MoNbRuCu (P2/m)

This crystal was modelled from TaNbRuCu (P2/m; itself made from TaRu by substitution) by replacing Ta by Mo.

How was it computed?
r2SCAN: meta-GGA DFT, gave the structure
HSE06: hybrid DFT, relaxed for itself

Computing times, on virtual CPUs of a shared AMD EPYC server
Method | k-points | One run
r2SCAN | 8×12×8 | 74 s on 1 CPU
r2SCAN+rVV10 | 8×12×8 | 1.7 min on 1 CPU
HSE06 | 7×10×7 | 41 s on 4 CPUs
One run is the wall time to compute the 4-atom cell from scratch, at fixed geometry with those k-points, plus any analysis of its bands, orbitals and charges, which differs between methods.

The plasma energy is the unscreened one, from the bands' slopes on the Fermi surface, which was sampled on a fine grid of its own, and not on the k-mesh. It is not the plasmon's energy, which is shifted by transitions between bands. Among metals that have been measured, Drude fits to optical data mostly come within 10% of such values for simple and noble metals. They are up to about 40% lower for transition metals and their compounds, and lower still for strongly correlated ones. The mean over directions is a root mean square. The product ρλ of resistivity and mean free path follows from the Fermi surface alone, which was sampled on a fine grid of its own, and not on the k-mesh. It assumes one mean free path λ for all electrons, and gives neither ρ nor λ by itself. The smaller it is, the less resistivity a thin film's or wire's surfaces add. As a guide to real films it is rough: among metals that have been measured, fits to resistivity against thickness match it for some, and are larger for most, at times tenfold. The mean over directions is a harmonic one. HSE06 tends to make a metal's bands too wide and its moments too large, so a GGA is often nearer to measurement.

What does the calculation predict?
Formation energy (eV/atom): r2SCAN gives 0.044, HSE06 gives 0.062
Volume per atom (Å³): r2SCAN gives 14.65, HSE06 gives 14.53
Drude plasma energy (mean over directions), in eV: r2SCAN gives 5.95
Resistivity times mean free path, ρλ (mean over directions), in 10⁻¹⁶ Ω m²: r2SCAN gives 8.21

It has no band gap in r2SCAN, and the states at the Fermi level are mainly Mo d, Nb d and Ru d. It has none in HSE06 either.

What is known of its stability?
At 0 K, HSE06 finds no imaginary vibration at the zone centre, though the machine-learned potential MACE-MPA-0 finds a vibration that is very soft or unstable. In r2SCAN it is unstable against its elements.

Where are the atoms?
data_MoNbRuCu
_symmetry_space_group_name_H-M 'P2/m'
_symmetry_Int_Tables_number 10
_cell_length_a 4.662
_cell_length_b 2.821
_cell_length_c 4.719
_cell_angle_alpha 90
_cell_angle_beta 109.21
_cell_angle_gamma 90
loop_
_atom_site_label
_atom_site_fract_x
_atom_site_fract_y
_atom_site_fract_z
Cu1 0.5 0 0.5
Nb1 0.5 0.5 0
Ru1 0 0 0
Mo1 0 0.5 0.5